Relaxed structures: ScCuO2

A uniaxial stress strained ScCuO2 along [0001]. Positive strain is tensile. The atoms and the rest of the lattice relaxed, so that the only stress is the imposed one.

ScCuO2 (P63/mmc), relaxed in HSE06 (VASP):
{"group": "P6_3/mmc", "cell": {"a": 3.229, "c": 11.402}, "sites": [["Cu", "2c", "1/3", "2/3", 0.25], ["O", "4f", "1/3", "2/3", 0.0889], ["Sc", "2a", 0, 0, 0]]}

ScCuO2 (P63/mmc), -0.75% uniaxial strain along [0001], relaxed in HSE06 (VASP):
{"group": "P6_3/mmc", "cell": {"a": 3.237, "c": 11.317}, "sites": [["Cu", "2c", "1/3", "2/3", 0.25], ["O", "4f", "1/3", "2/3", 0.0885], ["Sc", "2a", 0, 0, 0]]}

ScCuO2 (P63/mmc), -0.75% uniaxial strain along [0001], relaxed in PBEsol (VASP):
{"group": "P6_3/mmc", "cell": {"a": 3.217, "c": 11.235}, "sites": [["Cu", "2c", "1/3", "2/3", 0.25], ["O", "4f", "1/3", "2/3", 0.089], ["Sc", "2a", 0, 0, 0]]}

ScCuO2 (P63/mmc), -0.75% uniaxial strain along [0001], relaxed in r2SCAN (VASP):
{"group": "P6_3/mmc", "cell": {"a": 3.234, "c": 11.308}, "sites": [["Cu", "2c", "1/3", "2/3", 0.25], ["O", "4f", "1/3", "2/3", 0.0891], ["Sc", "2a", 0, 0, 0]]}

ScCuO2 (P63/mmc), +0.75% uniaxial strain along [0001], relaxed in HSE06 (VASP):
{"group": "P6_3/mmc", "cell": {"a": 3.222, "c": 11.488}, "sites": [["Cu", "2c", "1/3", "2/3", 0.25], ["O", "4f", "1/3", "2/3", 0.0893], ["Sc", "2a", 0, 0, 0]]}

ScCuO2 (P63/mmc), +0.75% uniaxial strain along [0001], relaxed in PBEsol (VASP):
{"group": "P6_3/mmc", "cell": {"a": 3.199, "c": 11.405}, "sites": [["Cu", "2c", "1/3", "2/3", 0.25], ["O", "4f", "1/3", "2/3", 0.09], ["Sc", "2a", 0, 0, 0]]}

ScCuO2 (P63/mmc), +0.75% uniaxial strain along [0001], relaxed in r2SCAN (VASP):
{"group": "P6_3/mmc", "cell": {"a": 3.217, "c": 11.479}, "sites": [["Cu", "2c", "1/3", "2/3", 0.25], ["O", "4f", "1/3", "2/3", 0.0899], ["Sc", "2a", 0, 0, 0]]}

ScCuO2 (P63/mmc), +1.5% uniaxial strain along [0001], relaxed in HSE06 (VASP):
{"group": "P6_3/mmc", "cell": {"a": 3.215, "c": 11.573}, "sites": [["Cu", "2c", "1/3", "2/3", 0.25], ["O", "4f", "1/3", "2/3", 0.0896], ["Sc", "2a", 0, 0, 0]]}

ScCuO2 (P63/mmc), +1.5% uniaxial strain along [0001], relaxed in PBEsol (VASP):
{"group": "P6_3/mmc", "cell": {"a": 3.19, "c": 11.49}, "sites": [["Cu", "2c", "1/3", "2/3", 0.25], ["O", "4f", "1/3", "2/3", 0.0904], ["Sc", "2a", 0, 0, 0]]}

ScCuO2 (P63/mmc), +1.5% uniaxial strain along [0001], relaxed in r2SCAN (VASP):
{"group": "P6_3/mmc", "cell": {"a": 3.209, "c": 11.565}, "sites": [["Cu", "2c", "1/3", "2/3", 0.25], ["O", "4f", "1/3", "2/3", 0.0903], ["Sc", "2a", 0, 0, 0]]}

ScCuO2 (P63/mmc), +1.5% uniaxial strain along [0001], other dimensions held, relaxed in HSE06 (VASP):
{"group": "P6_3/mmc", "cell": {"a": 3.229, "c": 11.573}, "sites": [["Cu", "2c", "1/3", "2/3", 0.25], ["O", "4f", "1/3", "2/3", 0.0894], ["Sc", "2a", 0, 0, 0]]}

ScCuO2 (P63/mmc), +1.5% uniaxial strain along [0001], other dimensions held, relaxed in PBEsol (VASP):
{"group": "P6_3/mmc", "cell": {"a": 3.207, "c": 11.49}, "sites": [["Cu", "2c", "1/3", "2/3", 0.25], ["O", "4f", "1/3", "2/3", 0.0901], ["Sc", "2a", 0, 0, 0]]}

ScCuO2 (P63/mmc), +1.5% uniaxial strain along [0001], other dimensions held, relaxed in r2SCAN (VASP):
{"group": "P6_3/mmc", "cell": {"a": 3.225, "c": 11.565}, "sites": [["Cu", "2c", "1/3", "2/3", 0.25], ["O", "4f", "1/3", "2/3", 0.0901], ["Sc", "2a", 0, 0, 0]]}
